Relaxed structures: TiCo2

In TiCo2, one Ti atom in 8 was replaced by Mg, Nb or Hf. All runs used one cell of 24 atoms, in which the atoms and the lattice relaxed.

Mg substituting for Ti in TiCo2 (Fd-3m), 1 in 8, relaxed in r2SCAN (VASP):
{"group": "P-43m", "cell": {"a": 6.586}, "sites": [["Co", "4e", 0.3755, 0.3755, 0.6245], ["Co", "12i", 0.1274, 0.1274, 0.6216], ["Mg", "1a", 0, 0, 0], ["Ti", "3c", 0, 0.5, 0.5], ["Ti", "4e", 0.2481, 0.2481, 0.2481]]}

Mg substituting for Ti in TiCo2 (Fd-3m), 1 in 8, relaxed in PBEsol (VASP):
{"group": "P-43m", "cell": {"a": 6.555}, "sites": [["Co", "4e", 0.3755, 0.3755, 0.6245], ["Co", "12i", 0.1275, 0.1275, 0.6212], ["Mg", "1a", 0, 0, 0], ["Ti", "3c", 0, 0.5, 0.5], ["Ti", "4e", 0.2488, 0.2488, 0.2488]]}

Mg substituting for Ti in TiCo2 (Fd-3m), 1 in 8, relaxed in SOGGA11 (VASP):
{"group": "P-43m", "cell": {"a": 6.743}, "sites": [["Co", "4e", 0.3755, 0.3755, 0.6245], ["Co", "12i", 0.1278, 0.1278, 0.6209], ["Mg", "1a", 0, 0, 0], ["Ti", "3c", 0, 0.5, 0.5], ["Ti", "4e", 0.2491, 0.2491, 0.2491]]}

Nb substituting for Ti in TiCo2 (Fd-3m), 1 in 8, relaxed in SOGGA11 (VASP):
{"group": "P-43m", "cell": {"a": 6.736}, "sites": [["Co", "4e", 0.375, 0.375, 0.625], ["Co", "12i", 0.1245, 0.1245, 0.6253], ["Nb", "1a", 0, 0, 0], ["Ti", "3c", 0, 0.5, 0.5], ["Ti", "4e", 0.2513, 0.2513, 0.2513]]}
